Crystal record: ThHf2O6 (P-31m)

This crystal was derived from ThTi2O6 (C2/c) by replacing Ti by Hf.

Structure relaxed by r2SCAN in our DFT code. Also run on that structure: the hybrid HSE06 (VASP). Relaxed separately: PBEsol (our DFT code) and the machine-learned potential SevenNet-0.

Computing times, on virtual CPUs of a shared Intel Xeon (Granite Rapids) server
Method | k-points | One run
r2SCAN (our DFT code) | 3×3×4 | 69 s on 2 CPUs
PBEsol (our DFT code) | 3×3×4 | 2 min on 1 CPU
HSE06 (VASP) | 2×2×3 | not given
SevenNet-0 | n/a | under 1 s on 1 CPU
One run is the wall time to compute the 18-atom cell from scratch, at fixed geometry with those k-points, plus any analysis of its bands, orbitals and charges, which differs between methods.

Spin-orbit coupling is left out of the properties listed below, though the crystal holds Th.

Property | r2SCAN | HSE06 | PBEsol | SevenNet-0
Band gap (eV) | 5.12 | 6.17 | 4.52 | n/a
Formation energy (eV/atom) | −3.825 | n/a | −3.575 | −3.630
Volume per atom (Å³) | 14.11 | n/a | 13.92 | 14.24
Mean static permittivity | 22.6 | n/a | 23.1 | n/a
Bulk modulus (GPa) | n/a | n/a | 173 | 165
Mean electronic permittivity | 4.18 | n/a | 4.57 | n/a
Shear modulus (GPa) | n/a | n/a | 71 | 63
Debye temperature from elasticity (K) | n/a | n/a | 388 | 368

In r2SCAN the valence edge is mainly O p. mBJ in the program VASP has no result, as it failed a test of convergence.

At 0 K, r2SCAN finds no imaginary vibration at the zone centre.

{"space_group": "P-31m (No. 162)", "abc_angstrom": [5.442, 5.442, 4.95], "angles": [90, 90, 120], "sites": [["O", "6k", 0, 0.6469, 0.2751], ["Hf", "2d", 0.3333, 0.6667, 0.5], ["Th", "1a", 0, 0, 0]]}

Th has 6 O at 2.36 Å; Hf has 6 O at 2.08 Å.